Crystal record: InAlSO2 (P1)

InAlSO2 was modelled from InAlO3 (R32; itself made from Al2O3 by substitution) by replacing 33.3% of the O by S in an ordered pattern.

Structure relaxed by PBEsol in a DFT program. Relaxed separately: the machine-learned potential MACE-MPA-0 and r2SCAN+D3(BJ).

Computing times, on virtual CPUs of a shared Intel Xeon (Granite Rapids) server
Method | k-points | One run
PBEsol | 6×6×6 | 5.5 min on 1 CPU
r2SCAN+D3(BJ) | 6×6×6 | 3.1 min on 2 CPUs
MACE-MPA-0 | n/a | under 1 s on 1 CPU
One run is the wall time to compute the 10-atom cell from scratch, at fixed geometry with those k-points, plus any analysis of its bands, orbitals and charges, which differs between methods.

An atom moved by 1.3 Å as the cell relaxed, so its bonds may not be those that it was built with. The cell's proportions changed by 49% as it relaxed. The formation energy's elemental references include the S8 molecule.

Method | Band gap (eV) | Formation energy (eV/atom) | Volume per atom (Å³) | Bulk modulus (GPa)
PBEsol | 1.24 | −1.744 | 16.19 | n/a
MACE-MPA-0 | n/a | −1.820 | 16.64 | 64
r2SCAN+D3(BJ) | 1.88 | −1.968 | 16.16 | n/a

In PBEsol the gap is indirect; the valence edge is mainly S p.

At 0 K, MACE-MPA-0 finds no imaginary vibration in a supercell of 80 atoms.

data_InAlSO2
_symmetry_space_group_name_H-M 'P1'
_symmetry_Int_Tables_number 1
_cell_length_a 5.225
_cell_length_b 5.486
_cell_length_c 6.415
_cell_angle_alpha 75.2
_cell_angle_beta 71.17
_cell_angle_gamma 70.67
loop_
_atom_site_label
_atom_site_fract_x
_atom_site_fract_y
_atom_site_fract_z
O1 0.0315 0.0542 0.565
O2 0.1932 0.5577 0.5315
S1 0.2981 0.9291 0.9457
O3 0.6048 0.9606 0.4496
S2 0.7586 0.4911 0.1599
O4 0.6017 0.4576 0.6754
Al1 0.7043 0.2159 0.4991
Al2 0.3415 0.7803 0.6062
In1 0.9971 0.729 0.2741
In2 0.9691 0.3246 0.7934